Orthorhombic MgCd2Sc3Ta3 from first principles

This crystal was modelled from MgScZr (I4mm) by replacing Zr by Ta, then replacing 66.7% of the Mg by Cd in an ordered pattern.

We optimised the atoms and lattice with plane-wave PBEsol in VASP, keeping the symmetry. We then ran r2SCAN (VASP) on the result. For comparison we relaxed it with the machine-learned potential PET-OMat-S.

Computing times, on virtual CPUs of a shared Intel Xeon server
Method | k-points | One run
PBEsol (VASP) | 12×12×12 | 3.7 min on 12 CPUs
r2SCAN (VASP) | 12×12×12 | 9.1 min on 12 CPUs
PET-OMat-S | n/a | under 1 s on 1 CPU
One run is the wall time to compute the 9-atom cell from scratch, at fixed geometry with those k-points, plus any analysis of its bands, orbitals and charges, which differs between methods.

The density of states is a broadened average over interpolated bands, and can be 20% or more from the value at the Fermi level itself. The k-mesh alone can make changes of about 3% in the density of states, so its trend here is hardly resolved. A review of the runs doubts the density of states, as the average over energy may be far from the value at the Fermi level itself, and can even change the other way.

Orthorhombic, Fmm2 (No. 42), with a = 4.072 Å, b = 12.361 Å, c = 14.078 Å
Cd 8c (0, 0.1663, 0.1753)
Mg 4a (0, 0, 0.6771)
Sc 4a (0, 0, 0.9961), 8c (0, 0.1672, 0.4973)
Ta 8c (0, 0.3335, 0.3420), 4a (0, 0, 0.3430)

At 0 K, PET-OMat-S finds no imaginary vibration in a supercell of 36 atoms. In PBEsol it is unstable against its elements.

Property | PBEsol | PET-OMat-S | r2SCAN
Formation energy (eV/atom) | 0.033 | 0.038 | n/a
Volume per atom (Å³) | 19.68 | 20.51 | n/a
Bulk modulus (GPa) | n/a | 81 | n/a
Density of states within 0.4 eV of E_F (states/eV per atom) | 0.68 | n/a | 0.60

It has no band gap in PBEsol, and the states at the Fermi level are mainly Ta d and Sc d.